Relaxed structures: BaO2

A uniaxial stress strained BaO2 along [110]. Positive strain is tensile. The atoms and the rest of the lattice relaxed, so that the only stress is the imposed one.

BaO2 (I4/mmm), relaxed in PBEsol (VASP):
{"group": "I4/mmm", "cell": {"a": 3.805, "c": 6.82}, "sites": [["Ba", "2a", 0, 0, 0], ["O", "4e", 0, 0, 0.3913]]}

BaO2 (I4/mmm), -1.5% uniaxial strain along [110], relaxed in PBEsol (VASP):
{"group": "Fmmm", "cell": {"a": 5.3, "b": 5.404, "c": 6.838}, "sites": [["Ba", "4a", 0, 0, 0], ["O", "8i", 0, 0, 0.3916]]}

BaO2 (I4/mmm), +1.5% uniaxial strain along [110], relaxed in PBEsol (VASP):
{"group": "Fmmm", "cell": {"a": 5.361, "b": 5.461, "c": 6.803}, "sites": [["Ba", "4a", 0, 0, 0], ["O", "8i", 0, 0, 0.3911]]}

BaO2 (I4/mmm), +3% uniaxial strain along [110], relaxed in PBEsol (VASP):
{"group": "Fmmm", "cell": {"a": 5.342, "b": 5.542, "c": 6.786}, "sites": [["Ba", "4a", 0, 0, 0], ["O", "8i", 0, 0, 0.3909]]}

BaO2 (I4/mmm), +3% uniaxial strain along [110], other dimensions held, relaxed in PBEsol (VASP):
{"group": "Fmmm", "cell": {"a": 5.381, "b": 5.542, "c": 6.82}, "sites": [["Ba", "4a", 0, 0, 0], ["O", "8i", 0, 0, 0.3913]]}
